Computed properties of CoZnO2 (P-6m2)

CoZnO2 was derived from MnZnTe2 (Amm2; itself made from ZnTe by substitution) by replacing Te by O, then replacing Mn by Co.

Method
We optimised the atoms and lattice with plane-wave PBEsol in VASP, keeping the symmetry. We then ran r2SCAN (VASP) on the result. For comparison we relaxed it with the machine-learned potential MACE-MPA-0.

Computing times, on virtual CPUs of a shared server
Method | k-points | One run
PBEsol (VASP) | 8×11×11 | 3.4 min on 1 CPU
r2SCAN (VASP) | 8×11×11 | 3.5 min on 12 CPUs
MACE-MPA-0 | n/a | under 1 s on 1 CPU
One run is the wall time to compute the 4-atom cell from scratch, at fixed geometry with those k-points, plus any analysis of its bands, orbitals and charges, which differs between methods.

The density of states is a broadened average over interpolated bands, and can be 20% or more from the value at the Fermi level itself. PBEsol often misses the gap of magnetic compounds like this one. The spins were started parallel, and another order may lie lower.

Structure
{"space_group": "P-6m2 (No. 187)", "abc_angstrom": [3.364, 3.364, 4.531], "angles": [90, 90, 120], "sites": [["Co", "1f", 0.6667, 0.3333, 0.5], ["Zn", "1c", 0.3333, 0.6667, 0], ["O", "1d", 0.3333, 0.6667, 0.5], ["O", "1e", 0.6667, 0.3333, 0]]}

Properties
Property | Method and value
Formation energy (eV/atom) | PBEsol gives −0.963
Spin moment per atom (μB) | PBEsol gives 0.75, r2SCAN gives 0.75
Volume per atom (Å³) | PBEsol gives 11.10, MACE-MPA-0 gives 11.82
Bulk modulus (GPa) | MACE-MPA-0 gives 118
Density of states at E_F (states/eV per atom) | PBEsol gives 0.50, r2SCAN gives 0.39

It has no band gap in PBEsol, and the states at the Fermi level are mainly Co d. Local-orbital vdW-DF-cx in the program SIESTA disagrees on the bulk modulus, giving 167 GPa.

Experiment
A sample of this composition has been made, with a cell that fits Fm-3m (Baranov et al., 2011).

Stability
At 0 K, local-orbital vdW-DF-cx in the program SIESTA finds no imaginary vibration at the zone centre, though MACE-MPA-0 finds it unstable, with imaginary vibration at the zone centre (down to 160i cm⁻¹).